Relaxed structures: CaMgF4

Films of CaMgF4 with (010) faces were cut to different thicknesses. Each has the bulk's composition, and bare surfaces. Indices refer to the conventional cell of the ordered crystal (Cmmm). On the tetragonal axes of the simpler crystal in which Mg and Ca aren't told apart, (010) is of the type {110}. The in-plane lattice was held at the bulk's, and all atoms relaxed.

The (010) surface of CaMgF4 (Cmmm), 3.6 Å film, relaxed in PBE (GPAW):
6
Lattice="6.9815 0 0 0 3.3288 0 0 0 15.5559" pbc="T T F"
F 0 0 6.548
Ca 3.491 0 7.778
Mg 0 1.664 7.778
F 2.101 1.664 7.778
F 4.88 1.664 7.778
F 0 0 9.008

The (010) surface of CaMgF4 (Cmmm), 7.1 Å film, relaxed in PBE (GPAW):
12
Lattice="6.9815 0 0 0 3.3288 0 0 0 19.1196" pbc="T T F"
F 0 0 6.374
Mg 0 1.664 7.407
F 2.039 1.664 7.647
F 4.942 1.664 7.647
Ca 3.491 0 8.013
F 0 0 8.931
F 3.491 0 10.189
Ca 0 0 11.106
F 1.451 1.664 11.473
F 5.53 1.664 11.473
Mg 3.491 1.664 11.712
F 3.491 0 12.746

The (010) surface of CaMgF4 (Cmmm), 10.7 Å film, relaxed in PBE (GPAW):
18
Lattice="6.9815 0 0 0 3.3288 0 0 0 22.6832" pbc="T T F"
F 0 0 6.512
Mg 0 1.664 7.582
F 2.049 1.664 7.639
F 4.933 1.664 7.639
Ca 3.491 0 7.86
F 0 0 9.058
F 3.491 0 10.066
Ca 0 0 11.342
F 1.53 1.664 11.342
Mg 3.491 1.664 11.342
F 5.452 1.664 11.342
F 3.491 0 12.617
F 0 0 13.625
Ca 3.491 0 14.823
F 2.049 1.664 15.044
F 4.933 1.664 15.044
Mg 0 1.664 15.102
F 0 0 16.172

The (010) surface of CaMgF4 (Cmmm), 14.3 Å film, relaxed in PBE (GPAW):
24
Lattice="6.9815 0 0 0 3.3288 0 0 0 26.2469" pbc="T T F"
F 0 0 6.439
Mg 0 1.664 7.495
F 2.048 1.664 7.647
F 4.934 1.664 7.647
Ca 3.491 0 7.939
F 0 0 8.98
F 3.491 0 10.142
Ca 0 0 11.216
F 1.515 1.664 11.35
F 5.467 1.664 11.35
Mg 3.491 1.664 11.481
F 3.491 0 12.707
F 0 0 13.54
Mg 0 1.664 14.766
F 1.976 1.664 14.897
F 5.006 1.664 14.897
Ca 3.491 0 15.031
F 0 0 16.105
F 3.491 0 17.267
Ca 0 0 18.308
F 1.443 1.664 18.6
F 5.538 1.664 18.6
Mg 3.491 1.664 18.752
F 3.491 0 19.808
